Tetragonal YIrCoSi2 from first principles

The starting structure is that of LaIr2Si2 (I4/mmm), with half of the Ir replaced by Co and La replaced by Y in one ordered arrangement.

The geometry is from PBE (VASP, 450 eV cutoff) under symmetry constraints. Values from the machine-learned potential PET-OMat-S follow a separate relaxation.

Computing times, on virtual CPUs of a shared server
Method | k-points | One run
PBE (VASP) | 10×10×10 | 71 s on 1 CPU
PET-OMat-S | n/a | under 1 s on 1 CPU
One run is the wall time to compute the 5-atom cell from scratch, at fixed geometry with those k-points, plus any analysis of its bands, orbitals and charges, which differs between methods.

The density of states is a broadened average over interpolated bands, and can be 20% or more from the value at the Fermi level itself. The properties listed below are for a state with no moment on Co.

Method | Formation energy (eV/atom) | Volume per atom (Å³) | Bulk modulus (GPa) | Density of states at E_F (states/eV per atom)
PBE | −0.959 | 15.72 | n/a | 0.44
PET-OMat-S | −0.961 | 15.72 | 158 | n/a

It has no band gap in PBE, and the states at the Fermi level are mainly Co d and Ir d.

At 0 K, PET-OMat-S finds no imaginary vibration in a supercell of 40 atoms.

The crystal is tetragonal (I-4m2). Its primitive cell in POSCAR format:
YIrCoSi2
1.0
-3.9742 0 0
0 3.9742 0
1.9871 -1.9871 -4.976
Si Co Y Ir
2 1 1 1
Direct
0.3766 0.3766 0.7532
0.6234 0.6234 0.2468
0.25 0.75 0.5
0 0 0
0.75 0.25 0.5